Relaxed structures: W2GeSi3

In W2GeSi3, every W atom was replaced by V, Mo or Ta. Each began in the structure of W2GeSi3, and the atoms and the lattice relaxed within its symmetry.

W2GeSi3 (Amm2), relaxed in MS-PBEl (VASP):
{"group": "Amm2", "cell": {"a": 4.573, "b": 4.573, "c": 7.919}, "sites": [["Ge", "2a", 0, 0, 0.6666], ["Si", "2a", 0, 0, 0.3348], ["Si", "2b", 0.5, 0, 0.1646], ["Si", "2b", 0.5, 0, 0.8369], ["W", "2a", 0, 0, 0.0009], ["W", "2b", 0.5, 0, 0.4961]]}

W2GeSi3 (Amm2), relaxed in r2SCAN+rVV10 (VASP):
{"group": "Amm2", "cell": {"a": 4.573, "b": 4.573, "c": 7.886}, "sites": [["Ge", "2a", 0, 0, 0.6662], ["Si", "2a", 0, 0, 0.335], ["Si", "2b", 0.5, 0, 0.1641], ["Si", "2b", 0.5, 0, 0.8379], ["W", "2a", 0, 0, 0.0005], ["W", "2b", 0.5, 0, 0.4963]]}

V2GeSi3 (Amm2), relaxed in r2SCAN (our DFT code):
{"group": "Amm2", "cell": {"a": 4.461, "b": 4.467, "c": 7.843}, "sites": [["Ge", "2a", 0, 0, 0.6644], ["Si", "2a", 0, 0, 0.3345], ["Si", "2b", 0.5, 0, 0.1642], ["Si", "2b", 0.5, 0, 0.8396], ["V", "2a", 0, 0, 0.0001], ["V", "2b", 0.5, 0, 0.4972]]}

V2GeSi3 (Amm2), relaxed in MS-PBEl (VASP):
{"group": "Amm2", "cell": {"a": 4.464, "b": 4.468, "c": 7.891}, "sites": [["Ge", "2a", 0, 0, 0.6648], ["Si", "2a", 0, 0, 0.3349], ["Si", "2b", 0.5, 0, 0.1641], ["Si", "2b", 0.5, 0, 0.8391], ["V", "2a", 0, 0, 0.0004], ["V", "2b", 0.5, 0, 0.4968]]}

V2GeSi3 (Amm2), relaxed in r2SCAN+rVV10 (VASP):
{"group": "Amm2", "cell": {"a": 4.459, "b": 4.465, "c": 7.843}, "sites": [["Ge", "2a", 0, 0, 0.6643], ["Si", "2a", 0, 0, 0.3345], ["Si", "2b", 0.5, 0, 0.1643], ["Si", "2b", 0.5, 0, 0.8398], ["V", "2a", 0, 0, 0], ["V", "2b", 0.5, 0, 0.4971]]}

Mo2GeSi3 (Amm2), relaxed in MS-PBEl (VASP):
{"group": "Amm2", "cell": {"a": 4.563, "b": 4.566, "c": 7.938}, "sites": [["Ge", "2a", 0, 0, 0.6655], ["Mo", "2a", 0, 0, 0.0005], ["Mo", "2b", 0.5, 0, 0.4964], ["Si", "2a", 0, 0, 0.3354], ["Si", "2b", 0.5, 0, 0.164], ["Si", "2b", 0.5, 0, 0.8382]]}

Mo2GeSi3 (Amm2), relaxed in r2SCAN+rVV10 (VASP):
{"group": "Amm2", "cell": {"a": 4.567, "b": 4.568, "c": 7.908}, "sites": [["Ge", "2a", 0, 0, 0.6657], ["Mo", "2a", 0, 0, 0.0003], ["Mo", "2b", 0.5, 0, 0.4963], ["Si", "2a", 0, 0, 0.3353], ["Si", "2b", 0.5, 0, 0.1637], ["Si", "2b", 0.5, 0, 0.8387]]}

Ta2GeSi3 (Amm2), relaxed in MS-PBEl (VASP):
{"group": "Amm2", "cell": {"a": 4.656, "b": 4.657, "c": 8.235}, "sites": [["Ge", "2a", 0, 0, 0.6675], ["Si", "2a", 0, 0, 0.3327], ["Si", "2b", 0.5, 0, 0.1668], ["Si", "2b", 0.5, 0, 0.8349], ["Ta", "2a", 0, 0, 0.0003], ["Ta", "2b", 0.5, 0, 0.4978]]}

Ta2GeSi3 (Amm2), relaxed in r2SCAN+rVV10 (VASP):
{"group": "Amm2", "cell": {"a": 4.662, "b": 4.663, "c": 8.217}, "sites": [["Ge", "2a", 0, 0, 0.6685], ["Si", "2a", 0, 0, 0.3322], ["Si", "2b", 0.5, 0, 0.1665], ["Si", "2b", 0.5, 0, 0.8352], ["Ta", "2a", 0, 0, 0.0001], ["Ta", "2b", 0.5, 0, 0.4975]]}

V2GeSi3 (Amm2), held on the lattice of W2GeSi3, relaxed in r2SCAN (our DFT code):
{"group": "Amm2", "cell": {"a": 4.583, "b": 4.583, "c": 7.896}, "sites": [["Ge", "2a", 0, 0, 0.6642], ["Si", "2a", 0, 0, 0.3345], ["Si", "2b", 0.5, 0, 0.164], ["Si", "2b", 0.5, 0, 0.8401], ["V", "2a", 0, 0, 0.0001], ["V", "2b", 0.5, 0, 0.4972]]}

V2GeSi3 (Amm2), held on the lattice of W2GeSi3, relaxed in PBEsol (our DFT code):
{"group": "Amm2", "cell": {"a": 4.566, "b": 4.567, "c": 7.907}, "sites": [["Ge", "2a", 0, 0, 0.664], ["Si", "2a", 0, 0, 0.3347], ["Si", "2b", 0.5, 0, 0.164], ["Si", "2b", 0.5, 0, 0.8399], ["V", "2a", 0, 0, 0.0001], ["V", "2b", 0.5, 0, 0.4972]]}

V2GeSi3 (Amm2), held on the lattice of W2GeSi3, relaxed in MS-PBEl (VASP):
{"group": "Amm2", "cell": {"a": 4.573, "b": 4.573, "c": 7.919}, "sites": [["Ge", "2a", 0, 0, 0.6643], ["Si", "2a", 0, 0, 0.335], ["Si", "2b", 0.5, 0, 0.1642], ["Si", "2b", 0.5, 0, 0.8395], ["V", "2a", 0, 0, 0.0008], ["V", "2b", 0.5, 0, 0.4962]]}

V2GeSi3 (Amm2), held on the lattice of W2GeSi3, relaxed in r2SCAN+rVV10 (VASP):
{"group": "Amm2", "cell": {"a": 4.573, "b": 4.573, "c": 7.886}, "sites": [["Ge", "2a", 0, 0, 0.6642], ["Si", "2a", 0, 0, 0.3344], ["Si", "2b", 0.5, 0, 0.164], ["Si", "2b", 0.5, 0, 0.8401], ["V", "2a", 0, 0, 0.0001], ["V", "2b", 0.5, 0, 0.4972]]}
